Relaxed structures: GeBi2Se2Te2

In GeBi2Se2Te2, one Se atom in 8 (next to 6 Bi) was replaced by S, As or I. All runs used one cell of 28 atoms, in which the atoms and the lattice relaxed.

GeBi2Se2Te2 (R3m), relaxed in rev-vdW-DF2 (VASP):
{"group": "R3m", "cell": {"a": 4.235, "c": 40.356}, "sites": [["Bi", "3a", 0, 0, 0.424], ["Bi", "3a", 0, 0, 0.9965], ["Ge", "3a", 0, 0, 0.5737], ["Se", "3a", 0, 0, 0.2907], ["Se", "3a", 0, 0, 0.7086], ["Te", "3a", 0, 0, 0.1354], ["Te", "3a", 0, 0, 0.8711]]}

S substituting for Se (next to 6 Bi) in GeBi2Se2Te2 (R3m), 1 in 8, relaxed in rev-vdW-DF2 (VASP):
{"group": "R3m", "cell": {"a": 8.449, "c": 40.286}, "sites": [["Bi", "3a", 0, 0, 0.4244], ["Bi", "3a", 0, 0, 0.9965], ["Bi", "9b", 0.0046, 0.5023, 0.4229], ["Bi", "9b", 0.1688, 0.3375, 0.3308], ["Ge", "3a", 0, 0, 0.5736], ["Ge", "9b", 0.1671, 0.3342, 0.9072], ["S", "3a", 0, 0, 0.7078], ["Se", "3a", 0, 0, 0.2922], ["Se", "9b", 0.0004, 0.5002, 0.7088], ["Se", "9b", 0.0011, 0.5006, 0.2909], ["Te", "3a", 0, 0, 0.1333], ["Te", "3a", 0, 0, 0.8714], ["Te", "9b", 0.0005, 0.5002, 0.871], ["Te", "9b", 0.1674, 0.3349, 0.4687]]}

As substituting for Se (next to 6 Bi) in GeBi2Se2Te2 (R3m), 1 in 8, relaxed in rev-vdW-DF2 (VASP):
{"group": "R3m", "cell": {"a": 8.43, "c": 40.201}, "sites": [["As", "3a", 0, 0, 0.7087], ["Bi", "3a", 0, 0, 0.425], ["Bi", "3a", 0, 0, 0.9958], ["Bi", "9b", 0.0051, 0.5026, 0.4232], ["Bi", "9b", 0.1698, 0.3397, 0.3309], ["Ge", "3a", 0, 0, 0.573], ["Ge", "9b", 0.1687, 0.3373, 0.9077], ["Se", "3a", 0, 0, 0.2895], ["Se", "9b", 0.1667, 0.3333, 0.6232], ["Se", "9b", 0.1669, 0.3338, 0.0418], ["Te", "3a", 0, 0, 0.1354], ["Te", "3a", 0, 0, 0.8719], ["Te", "9b", 0.0011, 0.5006, 0.8708], ["Te", "9b", 0.1678, 0.3357, 0.4694]]}

I substituting for Se (next to 6 Bi) in GeBi2Se2Te2 (R3m), 1 in 8, relaxed in rev-vdW-DF2 (VASP):
{"group": "R3m", "cell": {"a": 8.543, "c": 40.421}, "sites": [["Bi", "3a", 0, 0, 0.0027], ["Bi", "3a", 0, 0, 0.578], ["Bi", "9b", 0.017, 0.5085, 0.572], ["Bi", "9b", 0.1742, 0.3484, 0.3403], ["Ge", "3a", 0, 0, 0.4255], ["Ge", "9b", 0.1697, 0.3393, 0.7605], ["I", "3a", 0, 0, 0.2903], ["Se", "3a", 0, 0, 0.7133], ["Se", "9b", 0.0014, 0.5007, 0.2919], ["Se", "9b", 0.0028, 0.5014, 0.7096], ["Te", "3a", 0, 0, 0.1303], ["Te", "3a", 0, 0, 0.8585], ["Te", "9b", 0.002, 0.501, 0.1283], ["Te", "9b", 0.1698, 0.3395, 0.1979]]}
